Relaxed structures: Sr3ZrSn2O9

Biaxial strain was applied to Sr3ZrSn2O9 in the (010) plane. Positive strain is tensile. Indices refer to the conventional cell of the ordered crystal (Cmmm). On the cubic axes of the simpler crystal in which Sn and Zr aren't told apart, (010) is of the type {110}. The atoms and the rest of the lattice relaxed, so that the only stress is the imposed one.

Sr3ZrSn2O9 (Cmmm), unstable to distortion according to a learned potential, relaxed in PBEsol (VASP):
{"group": "Cmmm", "cell": {"a": 5.77, "b": 17.311, "c": 4.102}, "sites": [["O", "2b", 0, 0.5, 0], ["O", "4f", 0.25, 0.25, 0.5], ["O", "4i", 0, 0.1684, 0], ["O", "8q", 0.2475, 0.0839, 0.5], ["Sn", "4j", 0, 0.1668, 0.5], ["Sr", "2a", 0, 0, 0], ["Sr", "4i", 0, 0.3304, 0], ["Zr", "2c", 0, 0.5, 0.5]]}

Sr3ZrSn2O9 (Cmmm), -2% biaxial strain in the (010) plane, relaxed in PBEsol (VASP):
{"group": "Cmmm", "cell": {"a": 5.654, "b": 17.565, "c": 4.02}, "sites": [["O", "2b", 0, 0.5, 0], ["O", "4f", 0.25, 0.25, 0.5], ["O", "4i", 0, 0.1689, 0], ["O", "8q", 0.2475, 0.0839, 0.5], ["Sn", "4j", 0, 0.1669, 0.5], ["Sr", "2a", 0, 0, 0], ["Sr", "4i", 0, 0.3303, 0], ["Zr", "2c", 0, 0.5, 0.5]]}

Sr3ZrSn2O9 (Cmmm), -1% biaxial strain in the (010) plane, relaxed in PBEsol (VASP):
{"group": "Cmmm", "cell": {"a": 5.712, "b": 17.436, "c": 4.061}, "sites": [["O", "2b", 0, 0.5, 0], ["O", "4f", 0.25, 0.25, 0.5], ["O", "4i", 0, 0.1686, 0], ["O", "8q", 0.2475, 0.0839, 0.5], ["Sn", "4j", 0, 0.1668, 0.5], ["Sr", "2a", 0, 0, 0], ["Sr", "4i", 0, 0.3304, 0], ["Zr", "2c", 0, 0.5, 0.5]]}

Sr3ZrSn2O9 (Cmmm), +1% biaxial strain in the (010) plane, relaxed in PBEsol (VASP):
{"group": "Cmmm", "cell": {"a": 5.827, "b": 17.188, "c": 4.143}, "sites": [["O", "2b", 0, 0.5, 0], ["O", "4f", 0.25, 0.25, 0.5], ["O", "4i", 0, 0.1681, 0], ["O", "8q", 0.2476, 0.0839, 0.5], ["Sn", "4j", 0, 0.1668, 0.5], ["Sr", "2a", 0, 0, 0], ["Sr", "4i", 0, 0.3305, 0], ["Zr", "2c", 0, 0.5, 0.5]]}

Sr3ZrSn2O9 (Cmmm), +2% biaxial strain in the (010) plane, relaxed in PBEsol (VASP):
{"group": "Cmmm", "cell": {"a": 5.885, "b": 17.069, "c": 4.184}, "sites": [["O", "2b", 0, 0.5, 0], ["O", "4f", 0.25, 0.25, 0.5], ["O", "4i", 0, 0.168, 0], ["O", "8q", 0.2477, 0.0839, 0.5], ["Sn", "4j", 0, 0.1668, 0.5], ["Sr", "2a", 0, 0, 0], ["Sr", "4i", 0, 0.3305, 0], ["Zr", "2c", 0, 0.5, 0.5]]}

Sr3ZrSn2O9 (Cmmm), +2% biaxial strain in the (010) plane, other dimensions held, relaxed in PBEsol (VASP):
{"group": "Cmmm", "cell": {"a": 5.885, "b": 17.311, "c": 4.184}, "sites": [["O", "2b", 0, 0.5, 0], ["O", "4f", 0.25, 0.25, 0.5], ["O", "4i", 0, 0.1684, 0], ["O", "8q", 0.2475, 0.0838, 0.5], ["Sn", "4j", 0, 0.1666, 0.5], ["Sr", "2a", 0, 0, 0], ["Sr", "4i", 0, 0.3299, 0], ["Zr", "2c", 0, 0.5, 0.5]]}
